Relaxed structures: Cd

Films of Cd with (111) faces were cut to different thicknesses. Each has the bulk's composition, and bare surfaces. The in-plane lattice was held at the bulk's, and all atoms relaxed.

The (111) surface of Cd (Fm-3m), 7.6 Å film, relaxed in PBEsol (GPAW):
3
Lattice="3.0834 0 0 -1.5417 2.6703 0 0 0 18.0528" pbc="T T F"
Cd 1.542 0.89 6.452
Cd 0 1.78 9.026
Cd 0 0 11.601

The (111) surface of Cd (Fm-3m), 12.6 Å film, relaxed in PBEsol (GPAW):
5
Lattice="3.0834 0 0 -1.5417 2.6703 0 0 0 23.1055" pbc="T T F"
Cd 1.542 0.89 6.413
Cd 0 1.78 9.02
Cd 0 0 11.553
Cd 1.542 0.89 14.085
Cd 0 1.78 16.692

The (111) surface of Cd (Fm-3m), 17.7 Å film, relaxed in PBEsol (GPAW):
7
Lattice="3.0834 0 0 -1.5417 2.6703 0 0 0 28.1583" pbc="T T F"
Cd 1.542 0.89 6.486
Cd 0 1.78 9.083
Cd 0 0 11.596
Cd 1.542 0.89 14.079
Cd 0 1.78 16.562
Cd 0 0 19.075
Cd 1.542 0.89 21.672

The (111) surface of Cd (Fm-3m), 22.7 Å film, relaxed in PBEsol (GPAW):
9
Lattice="3.0834 0 0 -1.5417 2.6703 0 0 0 33.211" pbc="T T F"
Cd 1.542 0.89 6.536
Cd 0 1.78 9.132
Cd 0 0 11.627
Cd 1.542 0.89 14.124
Cd 0 1.78 16.606
Cd 0 0 19.087
Cd 1.542 0.89 21.584
Cd 0 1.78 24.079
Cd 0 0 26.675
